Crystal record: Ba3RuMnO7 (I4mm)

The starting structure is that of Sr3TiRuO7 (I4mm), with Ti replaced by Mn, and Sr replaced by Ba.

Method
VASP relaxed the atoms and the lattice in PBE+U, with PBE PAW potentials (O, Mn_pv, Ru_pv, Ba_sv_GW), a 520 eV cutoff, Gaussian smearing of 0.05 eV, U = 3.9 eV on Mn d and 6×6×6 k-points along the computed cell's own vectors. r2SCAN was run once at that geometry, with no U, from the same starting spins. The spins are collinear and spin–orbit coupling is left out, so no moment has an orbital part. An atom's moment is the part within a sphere round it, so the atoms' moments needn't add up to the cell's. In a test, such moments on V to Ni lay typically 0.2 to 0.4 μB from measured ordered moments. In a test, a search of spin orders like the one below ended with antiparallel spins for three in four known antiferromagnets, and with parallel ones for seven in eight ferromagnets.

Computing times, on virtual CPUs of a shared Intel Xeon server
Method | k-points | Work | Runs | Total CPU time
PBE+U (VASP) | 6×6×6 | 1 cell of 12 atoms, relaxed | 8 | 6.3 h
r2SCAN (VASP) | 6×6×6 | 1 cell of 12 atoms, fixed geometry | 1 | 59 min
A total includes any relaxation, mostly from another method's geometry, and further runs for band edges, spin states, other properties or references, whose cells and meshes can differ.

In a metal, r2SCAN tends to overstate moments. The PBE+U formation energy is against the pure elements, each relaxed by the same method but with no U on Mn. It includes the fitted corrections of Wang et al. (2021) that the Materials Project uses: −0.687 eV for each O and −1.668 eV for each Mn. In a test on known compounds, such values lay typically 0.05 eV per atom from measured enthalpies, and over 0.18 in one case of ten. It doesn't show whether the crystal is stable against other compounds.

Results
Net spin moment of the 12-atom cell: PBE+U gives 6.37 μB, r2SCAN gives 6.31 μB
Formation energy: PBE+U gives −2.474 eV/atom
Volume: PBE+U gives 14.67 Å³ per atom

In PBE+U the state given has parallel spins, and no gap or one of under 0.1 eV. Its spins started with sizes of 5 μB on Mn and 2 μB on Ru. The crystal was first relaxed from a start with parallel spins, and two other patterns of signs were then tried at that geometry. The first state is the one given. The nearest other had antiparallel spins that cancel, and lay 1 meV per atom of Mn or Ru above it. So small a difference leaves the true order open. The relaxation kept the symmetry of the atoms and their starting spins. Any distortions of under 0.02 Å were then averaged out.

Structure
The crystal is tetragonal, I4mm (No. 107), with a = 4.064 Å, c = 21.320 Å. These and the sites are of the conventional cell, and the computed one has 12 atoms.

Element | Site | Position | Spin moment in PBE+U (μB) | Spin moment in r2SCAN (μB)
O | 2a | 0, 0, 0.1875 | 0.15 | 0.14
O | 2a | 0, 0, 0.8102 | −0.09 | −0.04
O | 2a | 0, 0, 0.0034 | 0.22 | 0.22
O | 4b | 0, 1/2, 0.0967 | 0.16 | 0.15
O | 4b | 0, 1/2, 0.4053 | −0.06 | 0.00
Mn | 2a | 0, 0, 0.9009 | 3.73 | 3.43
Ru | 2a | 0, 0, 0.0945 | 1.81 | 1.94
Ba | 2a | 0, 0, 0.4953 | 0.01 | 0.00
Ba | 2a | 0, 0, 0.3196 | 0.00 | 0.00
Ba | 2a | 0, 0, 0.6846 | 0.01 | 0.00